Relaxed structures: Cu3V2Sb4

A uniaxial stress strained Cu3V2Sb4 along [1-100]. Positive strain is tensile. Indices refer to the conventional cell of the ordered crystal (P63/mmc). The atoms and the rest of the lattice relaxed, so that the only stress is the imposed one.

Cu3V2Sb4 (P63/mmc), relaxed in r2SCAN (VASP):
{"group": "P6_3/mmc", "cell": {"a": 8.52, "c": 5.258}, "sites": [["Cu", "6g", 0, 0.5, 0], ["Sb", "2d", "1/3", "2/3", 0.75], ["Sb", "6h", 0.1562, 0.3124, 0.25], ["V", "2a", 0, 0, 0], ["V", "2c", "1/3", "2/3", 0.25]]}

Cu3V2Sb4 (P63/mmc), relaxed in PBEsol (VASP):
{"group": "P6_3/mmc", "cell": {"a": 8.46, "c": 5.209}, "sites": [["Cu", "6g", 0, 0.5, 0], ["Sb", "2d", "1/3", "2/3", 0.75], ["Sb", "6h", 0.1562, 0.3124, 0.25], ["V", "2a", 0, 0, 0], ["V", "2c", "1/3", "2/3", 0.25]]}

Cu3V2Sb4 (P63/mmc), relaxed in RPBE (SIESTA):
{"group": "P6_3/mmc", "cell": {"a": 8.738, "c": 5.369}, "sites": [["Cu", "6g", 0, 0.5, 0], ["Sb", "2d", "1/3", "2/3", 0.75], ["Sb", "6h", 0.1558, 0.3117, 0.25], ["V", "2a", 0, 0, 0], ["V", "2c", "1/3", "2/3", 0.25]]}

Cu3V2Sb4 (P63/mmc), -0.75% uniaxial strain along [1-100], relaxed in r2SCAN (VASP):
{"group": "Cmcm", "cell": {"a": 8.541, "b": 14.646, "c": 5.266}, "sites": [["Cu", "4b", 0, 0.5, 0], ["Cu", "8d", 0.25, 0.25, 0], ["Sb", "4c", 0, 0.1565, 0.75], ["Sb", "4c", 0, 0.3333, 0.25], ["Sb", "8g", 0.2341, 0.0781, 0.25], ["V", "4a", 0, 0, 0], ["V", "4c", 0, 0.3337, 0.75]]}

Cu3V2Sb4 (P63/mmc), -0.75% uniaxial strain along [1-100], relaxed in PBEsol (VASP):
{"group": "Cmcm", "cell": {"a": 8.481, "b": 14.544, "c": 5.218}, "sites": [["Cu", "4b", 0, 0.5, 0], ["Cu", "8d", 0.25, 0.25, 0], ["Sb", "4c", 0, 0.1564, 0.75], ["Sb", "4c", 0, 0.3332, 0.25], ["Sb", "8g", 0.2341, 0.078, 0.25], ["V", "4a", 0, 0, 0], ["V", "4c", 0, 0.3337, 0.75]]}

Cu3V2Sb4 (P63/mmc), -0.75% uniaxial strain along [1-100], relaxed in RPBE (SIESTA):
{"group": "Cmcm", "cell": {"a": 8.759, "b": 15.022, "c": 5.377}, "sites": [["Cu", "4b", 0, 0.5, 0], ["Cu", "8d", 0.25, 0.25, 0], ["Sb", "4c", 0, 0.156, 0.75], ["Sb", "4c", 0, 0.3332, 0.25], ["Sb", "8g", 0.2336, 0.0777, 0.25], ["V", "4a", 0, 0, 0], ["V", "4c", 0, 0.3337, 0.75]]}

Cu3V2Sb4 (P63/mmc), -1.5% uniaxial strain along [1-100], relaxed in r2SCAN (VASP):
{"group": "Cmcm", "cell": {"a": 8.562, "b": 14.535, "c": 5.275}, "sites": [["Cu", "4b", 0, 0.5, 0], ["Cu", "8d", 0.25, 0.25, 0], ["Sb", "4c", 0, 0.1567, 0.75], ["Sb", "4c", 0, 0.3333, 0.25], ["Sb", "8g", 0.2339, 0.078, 0.25], ["V", "4a", 0, 0, 0], ["V", "4c", 0, 0.3341, 0.75]]}

Cu3V2Sb4 (P63/mmc), -1.5% uniaxial strain along [1-100], relaxed in PBEsol (VASP):
{"group": "Cmcm", "cell": {"a": 8.502, "b": 14.434, "c": 5.227}, "sites": [["Cu", "4b", 0, 0.5, 0], ["Cu", "8d", 0.25, 0.25, 0], ["Sb", "4c", 0, 0.1566, 0.75], ["Sb", "4c", 0, 0.3331, 0.25], ["Sb", "8g", 0.234, 0.0778, 0.25], ["V", "4a", 0, 0, 0], ["V", "4c", 0, 0.3341, 0.75]]}

Cu3V2Sb4 (P63/mmc), -1.5% uniaxial strain along [1-100], relaxed in RPBE (SIESTA):
{"group": "Cmcm", "cell": {"a": 8.78, "b": 14.908, "c": 5.386}, "sites": [["Cu", "4b", 0, 0.5, 0], ["Cu", "8d", 0.25, 0.25, 0], ["Sb", "4c", 0, 0.1563, 0.75], ["Sb", "4c", 0, 0.3331, 0.25], ["Sb", "8g", 0.2335, 0.0775, 0.25], ["V", "4a", 0, 0, 0], ["V", "4c", 0, 0.3342, 0.75]]}

Cu3V2Sb4 (P63/mmc), -2.25% uniaxial strain along [1-100], relaxed in r2SCAN (VASP):
{"group": "Cmcm", "cell": {"a": 8.583, "b": 14.425, "c": 5.284}, "sites": [["Cu", "4b", 0, 0.5, 0], ["Cu", "8d", 0.25, 0.25, 0], ["Sb", "4c", 0, 0.1569, 0.75], ["Sb", "4c", 0, 0.3332, 0.25], ["Sb", "8g", 0.2337, 0.0778, 0.25], ["V", "4a", 0, 0, 0], ["V", "4c", 0, 0.3346, 0.75]]}

Cu3V2Sb4 (P63/mmc), -2.25% uniaxial strain along [1-100], relaxed in PBEsol (VASP):
{"group": "Cmcm", "cell": {"a": 8.523, "b": 14.324, "c": 5.236}, "sites": [["Cu", "4b", 0, 0.5, 0], ["Cu", "8d", 0.25, 0.25, 0], ["Sb", "4c", 0, 0.1568, 0.75], ["Sb", "4c", 0, 0.333, 0.25], ["Sb", "8g", 0.2338, 0.0777, 0.25], ["V", "4a", 0, 0, 0], ["V", "4c", 0, 0.3345, 0.75]]}

Cu3V2Sb4 (P63/mmc), -2.25% uniaxial strain along [1-100], relaxed in RPBE (SIESTA):
{"group": "Cmcm", "cell": {"a": 8.8, "b": 14.795, "c": 5.396}, "sites": [["Cu", "4b", 0, 0.5, 0], ["Cu", "8d", 0.25, 0.25, 0], ["Sb", "4c", 0, 0.1565, 0.75], ["Sb", "4c", 0, 0.3329, 0.25], ["Sb", "8g", 0.2334, 0.0773, 0.25], ["V", "4a", 0, 0, 0], ["V", "4c", 0, 0.3346, 0.75]]}

Cu3V2Sb4 (P63/mmc), -2.25% uniaxial strain along [1-100], other dimensions held, relaxed in r2SCAN (VASP):
{"group": "Cmcm", "cell": {"a": 8.52, "b": 14.425, "c": 5.259}, "sites": [["Cu", "4b", 0, 0.5, 0], ["Cu", "8d", 0.25, 0.25, 0], ["Sb", "4c", 0, 0.1567, 0.75], ["Sb", "4c", 0, 0.3332, 0.25], ["Sb", "8g", 0.2339, 0.0779, 0.25], ["V", "4a", 0, 0, 0], ["V", "4c", 0, 0.3343, 0.75]]}

Cu3V2Sb4 (P63/mmc), -2.25% uniaxial strain along [1-100], other dimensions held, relaxed in PBEsol (VASP):
{"group": "Cmcm", "cell": {"a": 8.46, "b": 14.324, "c": 5.209}, "sites": [["Cu", "4b", 0, 0.5, 0], ["Cu", "8d", 0.25, 0.25, 0], ["Sb", "4c", 0, 0.1567, 0.75], ["Sb", "4c", 0, 0.333, 0.25], ["Sb", "8g", 0.234, 0.0777, 0.25], ["V", "4a", 0, 0, 0], ["V", "4c", 0, 0.3342, 0.75]]}

Cu3V2Sb4 (P63/mmc), -2.25% uniaxial strain along [1-100], other dimensions held, relaxed in RPBE (SIESTA):
{"group": "Cmcm", "cell": {"a": 8.738, "b": 14.795, "c": 5.369}, "sites": [["Cu", "4b", 0, 0.5, 0], ["Cu", "8d", 0.25, 0.25, 0], ["Sb", "4c", 0, 0.1564, 0.75], ["Sb", "4c", 0, 0.333, 0.25], ["Sb", "8g", 0.2335, 0.0774, 0.25], ["V", "4a", 0, 0, 0], ["V", "4c", 0, 0.3343, 0.75]]}
